Crystal record: LuScMn2Ru2Si2Ge2 (C222)

LuScMn2Ru2Si2Ge2 was built from ScMnRuSi2 (I-4m2) by replacing 50% of the Sc by Lu in an ordered pattern, then making a 1 + 1 superlattice of Si and Ge (001) planes ({110} on the underlying tetragonal axes).

How was it computed?
Our DFT code relaxed the cell in r2SCAN, with our DFT code's soft PAW datasets, plane waves to 500 eV, Gaussian smearing of 0.1 eV. That geometry also served for the hybrid HSE06 (our DFT code). A copy was also relaxed with PBEsol (our DFT code).

Computing times, on virtual CPUs of a shared AMD EPYC server
Method | k-points | One run
r2SCAN (our DFT code) | 7×6×7 | 2.3 min on 2 CPUs
r2SCAN (VASP) | 7×6×7 | not given
PBEsol (our DFT code) | 7×6×7 | 2.4 min on 1 CPU
r2SCAN (our DFT code, second run) | 7×6×7 | 78 s on 2 CPUs
HSE06 (our DFT code) | 7×6×7 | 90 s on 16 CPUs
PBEsol+DMFT (w2dynamics) | 8×6×8 | not given
One run is the wall time to compute the 10-atom cell from scratch, at fixed geometry with those k-points, plus any analysis of its bands, orbitals and charges, which differs between methods. DMFT's k-points and times are for primitive cells, which can have fewer atoms, and one run covers its bands and all the iterations of its loop.

r2SCAN tends to overstate a metal's moments. The formation energy's elemental references include antiferromagnetic fcc Mn. HSE06 tends to make a metal's bands too wide and its moments too large, so a GGA is often nearer to measurement. The density of states is a broadened average over interpolated bands, and can be 20% or more from the value at the Fermi level itself. Bulk LuScMn2Ru2Si2Ge2 (1 + 1 superlattice) was computed with parallel spins. At its relaxed geometry under PBEsol, the lower of two antiparallel starts ends about 40 meV per magnetic atom higher, and no other order was tried. That test may not hold for r2SCAN, which finds much larger moments.

Where are the atoms?
Orthorhombic, C222 (No. 21), with a = 5.553 Å, b = 10.405 Å, c = 5.576 Å
Ge 4g (0, 0.3825, 0)
Si 4h (0, 0.1138, 1/2)
Lu 2a (0, 0, 0)
Sc 2c (0, 1/2, 1/2)
Mn 4k (1/4, 1/4, 0.258)
Ru 4k (1/4, 1/4, 0.738)

What does the calculation predict?
Property | Method and value
Formation energy (eV/atom) | r2SCAN gives −0.687, PBEsol gives −0.622
Spin moment per atom (μB) | r2SCAN gives 0.58, HSE06 gives 0.60, PBEsol gives 0.54
Volume per atom (Å³) | r2SCAN gives 16.11, PBEsol gives 15.67
Density of states within 0.4 eV of E_F (states/eV per atom) | r2SCAN gives 0.36, HSE06 gives 0.29, PBEsol gives 0.50

It has no band gap in r2SCAN. It has none in HSE06 either. Dynamical mean-field theory (PBEsol+DMFT in w2dynamics; U = 6 eV and J = 0.76 eV on Mn d; U = 4.7 eV and J = 0.62 eV on Ru d; no 4f states) describes the paramagnet at 600 K. Such results depend on U and J. The paramagnet is a bad metal, in which d electrons of Mn scatter too strongly to form quasiparticles, so it has no mass enhancement. It has unscreened d moments of up to 2.7 μB.

What is known of its stability?
At 0 K, the machine-learned potential MACE-MPA-0 finds no imaginary vibration in a supercell of 80 atoms.